Relaxed structures: Sc2SeTe2

The amount of Ge in a sheet of Sc2SeTe2 was varied, by putting it in place of one Sc atom (3-fold site) in cells of 35, 20 and 10 atoms. In each cell the atoms and the in-plane lattice relaxed.

Ge substituting for Sc (3-fold site) in a sheet of Sc2SeTe2, 12.5% Ge, relaxed in PBEsol (GPAW):
20
Lattice="7.9353 0 0 -3.9677 6.8722 0 0 0 20.2493" pbc="T T F"
Te 0 2.291 6.721
Te 3.968 2.298 6.746
Te -1.991 5.723 6.746
Te 1.991 5.723 6.746
Sc 1.978 1.149 8.362
Sc 5.957 1.149 8.362
Sc 0 4.575 8.362
Sc 3.968 4.581 8.408
Te 3.968 0 10.241
Te 0 0.027 10.251
Te -1.96 3.422 10.251
Te 1.96 3.422 10.251
Sc 3.968 2.304 12.183
Sc -1.995 5.72 12.183
Sc 1.995 5.72 12.183
Ge 0 2.291 12.408
Se 3.968 4.581 13.432
Se 2.011 1.13 13.471
Se 5.925 1.13 13.471
Se 0 4.612 13.471

Ge substituting for Sc (3-fold site) in a sheet of Sc2SeTe2, 25% Ge, relaxed in PBEsol (GPAW):
10
Lattice="-5.9612 3.4417 0 -1.9383 -3.3572 0 0 0 20.2493" pbc="T T F"
Te -1.939 -1.119 6.663
Te -3.964 2.289 6.692
Sc -1.973 1.139 8.345
Sc -5.936 1.189 8.373
Te -3.942 0.038 10.212
Te -0.032 0.018 10.238
Sc -3.988 2.303 12.157
Ge -1.944 -1.116 12.39
Se -5.926 1.183 13.5
Se -2.028 1.171 13.557
